Relaxed structures: In5Ga2As7

In In5Ga2As7, one Ga atom in 6 (site 1 of 2) was replaced by Ge or Sn. All runs used one cell of 42 atoms, in which the atoms and the lattice relaxed.

Ge substituting for Ga (site 1 of 2) in In5Ga2As7 (Cm), 1 in 6, relaxed in r2SCAN:
42
Lattice="-0.0015 7.3628 -0.0002 6.3742 3.6801 -0.0004 -2.1235 -1.226 -24.2041" pbc="T T T"
In 0 2.455 -21.701
In 4.249 2.453 -21.7
In 2.124 6.135 -21.701
As 0.002 0.001 -20.788
As 2.124 3.68 -20.787
As 4.248 7.362 -20.787
In 0.001 0 -18.137
In 2.124 3.68 -18.136
In 4.247 7.362 -18.137
As 2.125 1.227 -17.219
As -0.001 4.909 -17.222
As 4.249 4.908 -17.222
In 2.126 1.227 -14.574
In -0.001 4.909 -14.576
In 4.249 4.907 -14.576
As 0 2.455 -13.664
As 4.251 2.454 -13.661
As 2.125 6.135 -13.664
Ga 0 2.455 -11.203
Ga 4.251 2.454 -11.199
Ga 2.125 6.135 -11.204
As 0.003 0.002 -10.495
As 2.124 3.682 -10.496
As 4.249 7.361 -10.497
In 0.005 0.003 -7.854
In 2.122 3.684 -7.855
In 4.249 7.358 -7.855
As 2.133 1.231 -6.915
As -0.005 4.913 -6.917
As 4.251 4.902 -6.917
In 2.12 1.224 -4.291
In 0.006 4.905 -4.292
In 4.249 4.915 -4.293
As 0 2.455 -3.372
As 2.124 6.136 -3.372
As 4.252 2.455 -3.335
Ga -0.002 2.453 -0.936
Ge 4.249 2.453 -0.863
Ga 2.122 6.134 -0.936
As 0.044 0.025 -0.163
As 2.079 3.708 -0.164
As 4.249 7.31 -0.164

Ge substituting for Ga (site 1 of 2) in In5Ga2As7 (Cm), 1 in 6, relaxed in PBEsol:
42
Lattice="-0.0028 7.3383 -0.0004 6.3509 3.6667 -0.0008 -2.1146 -1.2209 -24.1231" pbc="T T T"
In 0.001 2.446 -21.629
In 4.232 2.443 -21.627
In 2.116 6.116 -21.629
As 0.002 0.001 -20.717
As 2.117 3.67 -20.716
As 4.234 7.337 -20.716
In 0 0 -18.077
In 2.116 3.668 -18.076
In 4.231 7.337 -18.076
As 2.117 1.222 -17.161
As -0.001 4.893 -17.163
As 4.234 4.891 -17.164
In 2.118 1.223 -14.527
In -0.002 4.893 -14.529
In 4.234 4.89 -14.529
As 0 2.447 -13.618
As 4.236 2.446 -13.615
As 2.117 6.115 -13.619
Ga 0 2.447 -11.162
Ga 4.236 2.446 -11.157
Ga 2.116 6.115 -11.162
As 0.005 0.003 -10.462
As 2.116 3.67 -10.464
As 4.234 7.336 -10.464
In 0.007 0.004 -7.829
In 2.114 3.671 -7.83
In 4.234 7.333 -7.831
As 2.127 1.228 -6.894
As -0.005 4.898 -6.897
As 4.236 4.885 -6.897
In 2.114 1.221 -4.278
In 0.005 4.889 -4.281
In 4.234 4.898 -4.281
As 0 2.447 -3.363
As 2.116 6.115 -3.363
As 4.238 2.447 -3.328
Ga -0.004 2.444 -0.929
Ge 4.234 2.444 -0.858
Ga 2.112 6.113 -0.93
As 0.038 0.022 -0.16
As 2.077 3.693 -0.162
As 4.234 7.29 -0.162

Sn substituting for Ga (site 1 of 2) in In5Ga2As7 (Cm), 1 in 6, relaxed in r2SCAN:
42
Lattice="-0.0026 7.3893 -0.0003 6.3955 3.6924 -0.0007 -2.1298 -1.2296 -24.2556" pbc="T T T"
In -0.022 2.476 -21.708
In 4.285 2.474 -21.708
In 2.131 6.132 -21.709
As 0.018 0.011 -20.806
As 2.132 3.675 -20.805
As 4.246 7.398 -20.806
In 0.006 0.003 -18.153
In 2.132 3.687 -18.153
In 4.256 7.392 -18.153
As 0 4.927 -17.253
As 4.264 4.926 -17.253
As 2.132 1.231 -17.234
In 2.132 1.231 -14.589
In -0.001 4.927 -14.604
In 4.263 4.925 -14.604
As -0.002 2.465 -13.696
As 4.267 2.464 -13.698
As 2.131 6.155 -13.696
Ga -0.001 2.465 -11.233
Ga 4.267 2.463 -11.236
Ga 2.131 6.156 -11.234
As 0.003 0.002 -10.534
As 2.133 3.694 -10.535
As 4.263 7.39 -10.535
In 0.001 0.001 -7.891
In 2.134 3.694 -7.892
In 4.263 7.39 -7.893
As 2.132 1.231 -6.961
As 0.003 4.926 -6.963
As 4.265 4.928 -6.964
In 2.108 1.217 -4.335
In 0.024 4.912 -4.338
In 4.263 4.954 -4.338
As 4.266 2.463 -3.473
As 0 2.464 -3.382
As 2.131 6.157 -3.382
Ga -0.003 2.461 -0.936
Ga 2.127 6.156 -0.936
Sn 4.263 2.461 -0.837
As 0.151 0.087 -0.118
As 1.978 3.784 -0.119
As 4.263 7.211 -0.119

Sn substituting for Ga (site 1 of 2) in In5Ga2As7 (Cm), 1 in 6, relaxed in PBEsol:
42
Lattice="-0.005 7.3643 -0.0008 6.3701 3.6778 -0.0015 -2.119 -1.2234 -24.1802" pbc="T T T"
In -0.02 2.468 -21.641
In 4.267 2.464 -21.64
In 2.123 6.113 -21.642
As 0.02 0.011 -20.739
As 2.124 3.664 -20.738
As 4.23 7.372 -20.739
In 0.007 0.004 -18.097
In 2.123 3.674 -18.097
In 4.238 7.366 -18.097
As 2.125 1.227 -17.179
As 0 4.911 -17.199
As 4.248 4.909 -17.2
In -0.002 4.91 -14.561
In 4.246 4.907 -14.562
In 2.124 1.226 -14.545
As -0.002 2.458 -13.653
As 4.252 2.455 -13.656
As 2.123 6.134 -13.654
Ga -0.001 2.457 -11.195
Ga 4.251 2.454 -11.198
Ga 2.122 6.135 -11.195
As 0.005 0.003 -10.502
As 2.126 3.681 -10.504
As 4.246 7.365 -10.505
In 0.002 0.001 -7.868
In 2.126 3.681 -7.87
In 4.246 7.365 -7.87
As 2.126 1.227 -6.941
As 0.003 4.911 -6.945
As 4.25 4.912 -6.946
In 2.102 1.214 -4.324
In 0.024 4.895 -4.328
In 4.247 4.937 -4.328
As 4.253 2.455 -3.47
As 0.001 2.456 -3.373
As 2.123 6.137 -3.374
Ga -0.006 2.451 -0.93
Ga 2.115 6.134 -0.931
Sn 4.244 2.45 -0.837
As 0.145 0.084 -0.113
As 1.972 3.769 -0.115
As 4.245 7.188 -0.116
